Relaxed structures: Mg3Au2In

One point defect at a time was put into Mg3Au2In: In vacancy; Au vacancy (next to 1 In and 8 Mg). The perfect cell has 24 atoms. Its lattice was held, and the atoms relaxed.

Mg3Au2In (Pmc21), relaxed in r2SCAN+rVV10:
{"group": "Pmc2_1", "cell": {"a": 4.406, "b": 8.546, "c": 6.148}, "sites": [["Au", "2a", 0, 0.3688, 0.1951], ["Au", "2b", 0.5, 0.118, 0.7287], ["In", "2b", 0.5, 0.4347, 0.9044], ["Mg", "2a", 0, 0.0538, 0.008], ["Mg", "2a", 0, 0.304, 0.6261], ["Mg", "2b", 0.5, 0.1943, 0.2971]]}

A neutral In vacancy in Mg3Au2In (Pmc21), 24-atom cell, relaxed in r2SCAN:
23
Lattice="4.4085 0 6.2337 -4.4085 0 6.2337 0 -8.5573 0" pbc="T T T"
Mg 0.061 -2.699 0.717
Au 0.059 -5.474 1.32
Mg 0.012 -0.355 3.107
Mg 0.19 -5.803 4.163
Au -0.081 -3.032 4.207
Au -2.204 -7.444 4.371
Au 2.204 -7.621 4.707
Mg -2.204 -1.558 4.893
Mg 2.204 -1.763 4.99
In -2.204 -4.824 5.69
Mg -4.281 -8.113 6.255
Mg -0.128 -8.113 6.255
Mg -0.061 -2.699 6.951
Au -0.059 -5.474 7.553
Au 2.204 -1.136 7.645
Au -2.204 -1.035 7.619
Mg 2.204 -6.911 7.823
Mg -2.204 -6.948 8.28
In 2.204 -3.897 8.575
In -2.204 -3.769 8.9
Mg -0.012 -0.355 9.341
Mg -0.19 -5.803 10.396
Au 0.081 -3.032 10.44

A neutral In vacancy in Mg3Au2In (Pmc21), 24-atom cell, relaxed in PBEsol:
23
Lattice="4.4041 0 6.1616 -4.4041 0 6.1616 0 -8.5569 0" pbc="T T T"
Mg 0.053 -2.693 0.714
Au 0.064 -5.458 1.294
Mg 0.015 -0.348 3.084
Au -0.087 -3.043 4.118
Mg 0.229 -5.793 4.173
Au -2.202 -7.433 4.313
Au 2.202 -7.649 4.683
Mg -2.202 -1.562 4.818
Mg 2.202 -1.796 4.915
In -2.202 -4.812 5.6
Mg -4.258 -8.117 6.193
Mg -0.146 -8.117 6.193
Mg -0.053 -2.693 6.875
Au -0.064 -5.458 7.456
Au 2.202 -1.117 7.571
Au -2.202 -1.041 7.554
Mg 2.202 -6.896 7.697
Mg -2.202 -6.942 8.182
In 2.202 -3.915 8.469
In -2.202 -3.785 8.769
Mg -0.015 -0.348 9.246
Mg -0.229 -5.793 10.335
Au 0.087 -3.043 10.28

A neutral In vacancy in Mg3Au2In (Pmc21), 24-atom cell, relaxed in r2SCAN+rVV10:
23
Lattice="4.4063 0 6.1479 -4.4063 0 6.1479 0 -8.546 0" pbc="T T T"
Mg 0.06 -2.694 0.712
Au 0.06 -5.47 1.295
Mg 0.013 -0.326 3.07
Au -0.086 -3.024 4.113
Mg 0.228 -5.779 4.173
Au -2.203 -7.413 4.305
Au 2.203 -7.63 4.672
Mg -2.203 -1.55 4.799
Mg 2.203 -1.78 4.904
In -2.203 -4.795 5.593
Mg -4.263 -8.119 6.173
Mg -0.143 -8.119 6.173
Mg -0.06 -2.694 6.86
Au -0.06 -5.47 7.443
Au -2.203 -1.04 7.534
Au 2.203 -1.141 7.562
Mg 2.203 -6.904 7.666
Mg -2.203 -6.936 8.168
In 2.203 -3.923 8.436
In -2.203 -3.792 8.762
Mg -0.013 -0.326 9.218
Mg -0.228 -5.779 10.321
Au 0.086 -3.024 10.261

A neutral Au vacancy (next to 1 In and 8 Mg) in Mg3Au2In (Pmc21), 24-atom cell, relaxed in r2SCAN:
23
Lattice="4.4085 0 6.2337 -4.4085 0 6.2337 0 -8.5573 0" pbc="T T T"
Mg -0.005 -2.678 0.779
Au 0.032 -5.528 1.195
Mg -0.284 -0.505 3.066
Mg -0.07 -5.853 3.91
Au -0.012 -3.041 4.327
Au -2.204 -7.532 4.514
Mg 2.204 -1.444 4.65
Mg -2.204 -1.631 5.201
In -2.204 -4.804 5.697
In 2.204 -4.768 5.679
Mg -4.31 -8.133 6.291
Mg -0.099 -8.133 6.291
Mg 0.005 -2.678 7.013
Au 2.204 -0.967 7.32
Au -0.032 -5.528 7.429
Au -2.204 -1.093 7.935
Mg 2.204 -6.89 8.047
Mg -2.204 -7.018 8.33
In -2.204 -3.91 8.817
In 2.204 -3.61 8.806
Mg 0.284 -0.505 9.3
Mg 0.07 -5.853 10.144
Au 0.012 -3.041 10.56

A neutral Au vacancy (next to 1 In and 8 Mg) in Mg3Au2In (Pmc21), 24-atom cell, relaxed in PBEsol:
23
Lattice="4.4041 0 6.1616 -4.4041 0 6.1616 0 -8.5569 0" pbc="T T T"
Mg -0.004 -2.669 0.784
Au 0.027 -5.505 1.172
Mg -0.271 -0.501 3.044
Mg -0.044 -5.876 3.889
Au -0.007 -3.062 4.257
Au -2.202 -7.532 4.491
Mg 2.202 -1.458 4.6
Mg -2.202 -1.643 5.122
In -2.202 -4.793 5.612
In 2.202 -4.735 5.619
Mg -4.332 -8.129 6.217
Mg -0.072 -8.129 6.217
Mg 0.004 -2.669 6.946
Au -0.027 -5.505 7.334
Au 2.202 -0.971 7.262
Au -2.202 -1.09 7.843
Mg 2.202 -6.88 7.964
Mg -2.202 -7.004 8.177
In -2.202 -3.909 8.699
In 2.202 -3.64 8.696
Mg 0.271 -0.501 9.206
Mg 0.044 -5.876 10.051
Au 0.007 -3.062 10.419

A neutral Au vacancy (next to 1 In and 8 Mg) in Mg3Au2In (Pmc21), 24-atom cell, relaxed in r2SCAN+rVV10:
23
Lattice="4.4063 0 6.1479 -4.4063 0 6.1479 0 -8.546 0" pbc="T T T"
Mg -0.001 -2.668 0.785
Au 0.028 -5.516 1.161
Mg -0.267 -0.486 3.038
Mg -0.048 -5.861 3.877
Au -0.009 -3.043 4.251
Au -2.203 -7.516 4.475
Mg 2.203 -1.453 4.592
Mg -2.203 -1.633 5.112
In -2.203 -4.78 5.597
In 2.203 -4.73 5.602
Mg -4.324 -8.133 6.204
Mg -0.082 -8.133 6.204
Mg 0.001 -2.668 6.932
Au 2.203 -0.974 7.249
Au -0.028 -5.516 7.308
Au -2.203 -1.089 7.828
Mg 2.203 -6.876 7.939
Mg -2.203 -7.003 8.181
In -2.203 -3.915 8.68
In 2.203 -3.633 8.676
Mg 0.267 -0.486 9.185
Mg 0.048 -5.861 10.024
Au 0.009 -3.043 10.399
